Relaxed structures: Lu2ScAlO6

Hydrostatic pressure was applied to Lu2ScAlO6. The atoms and the lattice relaxed at each pressure.

Lu2ScAlO6 (I4/m), unstable to distortion according to a learned potential, relaxed in r2SCAN (VASP):
{"group": "I4/m", "cell": {"a": 5.37, "c": 7.602}, "sites": [["Al", "2a", 0, 0, 0], ["Lu", "4d", 0, 0.5, 0.25], ["O", "4e", 0, 0, 0.2385], ["O", "8h", 0.1613, 0.316, 0], ["Sc", "2b", 0, 0, 0.5]]}

Lu2ScAlO6 (I4/m), at 4 GPa, relaxed in r2SCAN (VASP):
{"group": "I4/m", "cell": {"a": 5.325, "c": 7.578}, "sites": [["Al", "2a", 0, 0, 0], ["Lu", "4d", 0, 0.5, 0.25], ["O", "4e", 0, 0, 0.2385], ["O", "8h", 0.1614, 0.3157, 0], ["Sc", "2b", 0, 0, 0.5]]}

Lu2ScAlO6 (I4/m), at 4 GPa, relaxed in PBEsol (GPAW):
{"group": "I4/m", "cell": {"a": 5.308, "c": 7.558}, "sites": [["Al", "2a", 0, 0, 0], ["Lu", "4d", 0, 0.5, 0.25], ["O", "4e", 0, 0, 0.2397], ["O", "8h", 0.1613, 0.3183, 0], ["Sc", "2b", 0, 0, 0.5]]}

Lu2ScAlO6 (I4/m), at 8 GPa, relaxed in r2SCAN (VASP):
{"group": "I4/m", "cell": {"a": 5.284, "c": 7.553}, "sites": [["Al", "2a", 0, 0, 0], ["Lu", "4d", 0, 0.5, 0.25], ["O", "4e", 0, 0, 0.2386], ["O", "8h", 0.1613, 0.3154, 0], ["Sc", "2b", 0, 0, 0.5]]}

Lu2ScAlO6 (I4/m), at 8 GPa, relaxed in PBEsol (GPAW):
{"group": "I4/m", "cell": {"a": 5.267, "c": 7.534}, "sites": [["Al", "2a", 0, 0, 0], ["Lu", "4d", 0, 0.5, 0.25], ["O", "4e", 0, 0, 0.2397], ["O", "8h", 0.1612, 0.3181, 0], ["Sc", "2b", 0, 0, 0.5]]}

Lu2ScAlO6 (I4/m), at 16 GPa, relaxed in r2SCAN (VASP):
{"group": "I4/m", "cell": {"a": 5.214, "c": 7.507}, "sites": [["Al", "2a", 0, 0, 0], ["Lu", "4d", 0, 0.5, 0.25], ["O", "4e", 0, 0, 0.2387], ["O", "8h", 0.1612, 0.3152, 0], ["Sc", "2b", 0, 0, 0.5]]}

Lu2ScAlO6 (I4/m), at 16 GPa, relaxed in PBEsol (GPAW):
{"group": "I4/m", "cell": {"a": 5.196, "c": 7.488}, "sites": [["Al", "2a", 0, 0, 0], ["Lu", "4d", 0, 0.5, 0.25], ["O", "4e", 0, 0, 0.2398], ["O", "8h", 0.1611, 0.3179, 0], ["Sc", "2b", 0, 0, 0.5]]}
